Crystal record: WPtSe2Te2 (P2/m)

WPtSe2Te2 was modelled from TaPtSe2Te2 (P2/m; itself made from PtSe2 by substitution) by replacing Ta by W.

How was it computed?
The geometry is from rev-vdW-DF2 (VASP, 450 eV cutoff) under symmetry constraints.

Computing times, on virtual CPUs of a shared server
Method | k-points | One run
rev-vdW-DF2 (VASP) | 7×11×6 | 2.3 min on 6 CPUs
r2SCAN+rVV10 (VASP) | 7×11×6 | 13 min on 2 CPUs
One run is the wall time to compute the 6-atom cell from scratch, at fixed geometry with those k-points, plus any analysis of its bands, orbitals and charges, which differs between methods.

A machine-learned potential finds that this structure, once disturbed, distorts and gains at least 87 meV per atom. The density of states is a broadened average over interpolated bands, and can be 20% or more from the value at the Fermi level itself. A review of the runs doubts the density of states, as the average over energy may be far from the value at the Fermi level itself, and can even change the other way.

Where are the atoms?
{"space_group": "P2/m (No. 10)", "abc_angstrom": [5.874, 3.567, 6.945], "angles": [90, 90.68, 90], "sites": [["Se", "2n", 0.2285, 0.5, 0.6801], ["Te", "2m", 0.2732, 0, 0.1841], ["W", "1c", 0, 0, 0.5], ["Pt", "1b", 0, 0.5, 0]]}

What does the calculation predict?
Method | Formation energy (eV/atom) | Volume per atom (Å³) | Density of states at E_F (states/eV per atom)
rev-vdW-DF2 | −0.101 | 24.25 | 0.60

It has no band gap in rev-vdW-DF2.

What is known of its stability?
At 0 K, local-orbital optB88-vdW in the program CP2K finds no imaginary vibration at the zone centre.